Relaxed structures: Ta2WMoSe8

In Ta2WMoSe8, one Se atom in 24 (site 1 of 8) was replaced by P, S or I. All runs used one cell of 36 atoms, in which the atoms and the lattice relaxed.

Ta2WMoSe8 (P3m1), relaxed in r2SCAN+D3(BJ):
{"group": "P3m1", "cell": {"a": 3.374, "c": 25.919}, "sites": [["Mo", "1c", "2/3", "1/3", 0.1244], ["Se", "1b", "1/3", "2/3", 0.0615], ["Se", "1b", "1/3", "2/3", 0.1874], ["Se", "1b", "1/3", "2/3", 0.5606], ["Se", "1b", "1/3", "2/3", 0.6906], ["Se", "1c", "2/3", "1/3", 0.3091], ["Se", "1c", "2/3", "1/3", 0.4391], ["Se", "1c", "2/3", "1/3", 0.8127], ["Se", "1c", "2/3", "1/3", 0.939], ["Ta", "1b", "1/3", "2/3", 0.3741], ["Ta", "1c", "2/3", "1/3", 0.6256], ["W", "1b", "1/3", "2/3", 0.8759]]}

Ta2WMoSe8 (P3m1), relaxed in HSE06+D3(BJ):
{"group": "P3m1", "cell": {"a": 3.311, "c": 24.908}, "sites": [["Mo", "1c", "2/3", "1/3", 0.8757], ["Se", "1b", "1/3", "2/3", 0.3064], ["Se", "1b", "1/3", "2/3", 0.4422], ["Se", "1b", "1/3", "2/3", 0.8103], ["Se", "1b", "1/3", "2/3", 0.941], ["Se", "1c", "2/3", "1/3", 0.0582], ["Se", "1c", "2/3", "1/3", 0.1899], ["Se", "1c", "2/3", "1/3", 0.5581], ["Se", "1c", "2/3", "1/3", 0.6939], ["Ta", "1b", "1/3", "2/3", 0.626], ["Ta", "1c", "2/3", "1/3", 0.3743], ["W", "1b", "1/3", "2/3", 0.1241]]}

P substituting for Se (site 1 of 8) in Ta2WMoSe8 (P3m1), 1 in 24, relaxed in r2SCAN+D3(BJ):
{"group": "P31m", "cell": {"a": 5.843, "c": 25.884}, "sites": [["Mo", "1a", 0, 0, 0.1246], ["Mo", "2b", "1/3", "2/3", 0.1245], ["P", "1a", 0, 0, 0.4337], ["Se", "1a", 0, 0, 0.3089], ["Se", "1a", 0, 0, 0.8122], ["Se", "1a", 0, 0, 0.9387], ["Se", "2b", "1/3", "2/3", 0.3108], ["Se", "2b", "1/3", "2/3", 0.4412], ["Se", "2b", "1/3", "2/3", 0.8122], ["Se", "2b", "1/3", "2/3", 0.9387], ["Se", "3c", 0, 0.3329, 0.5598], ["Se", "3c", 0, 0.3332, 0.0615], ["Se", "3c", 0, 0.3334, 0.6899], ["Se", "3c", 0, 0.3335, 0.1876], ["Ta", "1a", 0, 0, 0.6249], ["Ta", "2b", "1/3", "2/3", 0.6248], ["Ta", "3c", 0, 0.33, 0.3766], ["W", "3c", 0, "1/3", 0.8755]]}

P substituting for Se (site 1 of 8) in Ta2WMoSe8 (P3m1), 1 in 24, relaxed in rVV10:
{"group": "P31m", "cell": {"a": 5.933, "c": 26.081}, "sites": [["Mo", "1a", 0, 0, 0.1245], ["Mo", "2b", "1/3", "2/3", 0.1245], ["P", "1a", 0, 0, 0.4337], ["Se", "1a", 0, 0, 0.3081], ["Se", "1a", 0, 0, 0.8115], ["Se", "1a", 0, 0, 0.9395], ["Se", "2b", "1/3", "2/3", 0.31], ["Se", "2b", "1/3", "2/3", 0.442], ["Se", "2b", "1/3", "2/3", 0.8115], ["Se", "2b", "1/3", "2/3", 0.9395], ["Se", "3c", 0, 0.3328, 0.5591], ["Se", "3c", 0, 0.3332, 0.0608], ["Se", "3c", 0, 0.3335, 0.6907], ["Se", "3c", 0, 0.3335, 0.1883], ["Ta", "1a", 0, 0, 0.625], ["Ta", "2b", "1/3", "2/3", 0.6248], ["Ta", "3c", 0, 0.3306, 0.3767], ["W", "3c", 0, 0.3333, 0.8755]]}

P substituting for Se (site 1 of 8) in Ta2WMoSe8 (P3m1), 1 in 24, relaxed in HSE06+D3(BJ):
{"group": "P31m", "cell": {"a": 5.735, "c": 24.85}, "sites": [["Mo", "1a", 0, 0, 0.1245], ["Mo", "2b", "1/3", "2/3", 0.1244], ["P", "1a", 0, 0, 0.4375], ["Se", "1a", 0, 0, 0.3063], ["Se", "1a", 0, 0, 0.8093], ["Se", "1a", 0, 0, 0.9414], ["Se", "2b", "1/3", "2/3", 0.308], ["Se", "2b", "1/3", "2/3", 0.4442], ["Se", "2b", "1/3", "2/3", 0.8093], ["Se", "2b", "1/3", "2/3", 0.9414], ["Se", "3c", 0, 0.3325, 0.5568], ["Se", "3c", 0, 0.3332, 0.059], ["Se", "3c", 0, 0.3336, 0.6928], ["Se", "3c", 0, 0.3336, 0.19], ["Ta", "1a", 0, 0, 0.6249], ["Ta", "2b", "1/3", "2/3", 0.6247], ["Ta", "3c", 0, 0.3299, 0.3768], ["W", "3c", 0, 0.3333, 0.8753]]}

S substituting for Se (site 1 of 8) in Ta2WMoSe8 (P3m1), 1 in 24, relaxed in r2SCAN+D3(BJ):
{"group": "P31m", "cell": {"a": 5.835, "c": 25.894}, "sites": [["Mo", "1a", 0, 0, 0.1247], ["Mo", "2b", "1/3", "2/3", 0.1247], ["S", "1a", 0, 0, 0.4339], ["Se", "1a", 0, 0, 0.309], ["Se", "1a", 0, 0, 0.8124], ["Se", "1a", 0, 0, 0.939], ["Se", "2b", "1/3", "2/3", 0.3106], ["Se", "2b", "1/3", "2/3", 0.4405], ["Se", "2b", "1/3", "2/3", 0.8124], ["Se", "2b", "1/3", "2/3", 0.939], ["Se", "3c", 0, 0.333, 0.5598], ["Se", "3c", 0, 0.3333, 0.0617], ["Se", "3c", 0, 0.3335, 0.6901], ["Se", "3c", 0, 0.3335, 0.1878], ["Ta", "1a", 0, 0, 0.625], ["Ta", "2b", "1/3", "2/3", 0.6249], ["Ta", "3c", 0, 0.3299, 0.3755], ["W", "3c", 0, "1/3", 0.8757]]}

S substituting for Se (site 1 of 8) in Ta2WMoSe8 (P3m1), 1 in 24, relaxed in rVV10:
{"group": "P31m", "cell": {"a": 5.924, "c": 26.091}, "sites": [["Mo", "1a", 0, 0, 0.1248], ["Mo", "2b", "1/3", "2/3", 0.1247], ["S", "1a", 0, 0, 0.4344], ["Se", "1a", 0, 0, 0.3083], ["Se", "1a", 0, 0, 0.8116], ["Se", "1a", 0, 0, 0.9397], ["Se", "2b", "1/3", "2/3", 0.3101], ["Se", "2b", "1/3", "2/3", 0.4414], ["Se", "2b", "1/3", "2/3", 0.8116], ["Se", "2b", "1/3", "2/3", 0.9397], ["Se", "3c", 0, 0.3329, 0.559], ["Se", "3c", 0, 0.3333, 0.061], ["Se", "3c", 0, 0.3335, 0.6907], ["Se", "3c", 0, 0.3336, 0.1886], ["Ta", "1a", 0, 0, 0.6248], ["Ta", "2b", "1/3", "2/3", 0.6247], ["Ta", "3c", 0, 0.3299, 0.3757], ["W", "3c", 0, 0.3333, 0.8757]]}

S substituting for Se (site 1 of 8) in Ta2WMoSe8 (P3m1), 1 in 24, relaxed in HSE06+D3(BJ):
{"group": "P31m", "cell": {"a": 5.727, "c": 24.873}, "sites": [["Mo", "1a", 0, 0, 0.1247], ["Mo", "2b", "1/3", "2/3", 0.1246], ["S", "1a", 0, 0, 0.4367], ["Se", "1a", 0, 0, 0.3061], ["Se", "1a", 0, 0, 0.8097], ["Se", "1a", 0, 0, 0.9418], ["Se", "2b", "1/3", "2/3", 0.3075], ["Se", "2b", "1/3", "2/3", 0.4433], ["Se", "2b", "1/3", "2/3", 0.8097], ["Se", "2b", "1/3", "2/3", 0.9418], ["Se", "3c", 0, 0.3328, 0.5571], ["Se", "3c", 0, 0.3332, 0.0592], ["Se", "3c", 0, 0.3336, 0.6931], ["Se", "3c", 0, 0.3336, 0.1901], ["Ta", "1a", 0, 0, 0.6252], ["Ta", "2b", "1/3", "2/3", 0.6251], ["Ta", "3c", 0, 0.3304, 0.3754], ["W", "3c", 0, 0.3333, 0.8758]]}

I substituting for Se (site 1 of 8) in Ta2WMoSe8 (P3m1), 1 in 24, relaxed in r2SCAN+D3(BJ):
{"group": "P31m", "cell": {"a": 5.856, "c": 26.087}, "sites": [["I", "1a", 0, 0, 0.4456], ["Mo", "1a", 0, 0, 0.1235], ["Mo", "2b", "1/3", "2/3", 0.1236], ["Se", "1a", 0, 0, 0.3079], ["Se", "1a", 0, 0, 0.8141], ["Se", "1a", 0, 0, 0.9394], ["Se", "2b", "1/3", "2/3", 0.3051], ["Se", "2b", "1/3", "2/3", 0.4344], ["Se", "2b", "1/3", "2/3", 0.8141], ["Se", "2b", "1/3", "2/3", 0.9394], ["Se", "3c", 0, 0.3329, 0.6928], ["Se", "3c", 0, 0.333, 0.186], ["Se", "3c", 0, 0.3335, 0.0612], ["Se", "3c", 0, 0.3347, 0.5639], ["Ta", "1a", 0, 0, 0.6282], ["Ta", "2b", "1/3", "2/3", 0.6285], ["Ta", "3c", 0, 0.3401, 0.3696], ["W", "3c", 0, 0.3333, 0.8768]]}

I substituting for Se (site 1 of 8) in Ta2WMoSe8 (P3m1), 1 in 24, relaxed in rVV10:
{"group": "P31m", "cell": {"a": 5.947, "c": 26.33}, "sites": [["I", "1a", 0, 0, 0.4463], ["Mo", "1a", 0, 0, 0.1233], ["Mo", "2b", "1/3", "2/3", 0.1234], ["Se", "1a", 0, 0, 0.3073], ["Se", "1a", 0, 0, 0.8135], ["Se", "1a", 0, 0, 0.9401], ["Se", "2b", "1/3", "2/3", 0.3044], ["Se", "2b", "1/3", "2/3", 0.4352], ["Se", "2b", "1/3", "2/3", 0.8135], ["Se", "2b", "1/3", "2/3", 0.9401], ["Se", "3c", 0, 0.3328, 0.6936], ["Se", "3c", 0, 0.333, 0.1864], ["Se", "3c", 0, 0.3335, 0.0602], ["Se", "3c", 0, 0.3349, 0.5635], ["Ta", "1a", 0, 0, 0.6283], ["Ta", "2b", "1/3", "2/3", 0.6288], ["Ta", "3c", 0, 0.3404, 0.3696], ["W", "3c", 0, 0.3333, 0.8768]]}

I substituting for Se (site 1 of 8) in Ta2WMoSe8 (P3m1), 1 in 24, relaxed in HSE06+D3(BJ):
{"group": "P31m", "cell": {"a": 5.746, "c": 25.064}, "sites": [["I", "1a", 0, 0, 0.448], ["Mo", "1a", 0, 0, 0.1236], ["Mo", "2b", "1/3", "2/3", 0.1237], ["Se", "1a", 0, 0, 0.3045], ["Se", "1a", 0, 0, 0.8114], ["Se", "1a", 0, 0, 0.9422], ["Se", "2b", "1/3", "2/3", 0.3025], ["Se", "2b", "1/3", "2/3", 0.4377], ["Se", "2b", "1/3", "2/3", 0.8114], ["Se", "2b", "1/3", "2/3", 0.9422], ["Se", "3c", 0, 0.3326, 0.6955], ["Se", "3c", 0, 0.3329, 0.1885], ["Se", "3c", 0, 0.3335, 0.0588], ["Se", "3c", 0, 0.3355, 0.5608], ["Ta", "1a", 0, 0, 0.6278], ["Ta", "2b", "1/3", "2/3", 0.6285], ["Ta", "3c", 0, 0.3388, 0.3697], ["W", "3c", 0, 0.3333, 0.8768]]}
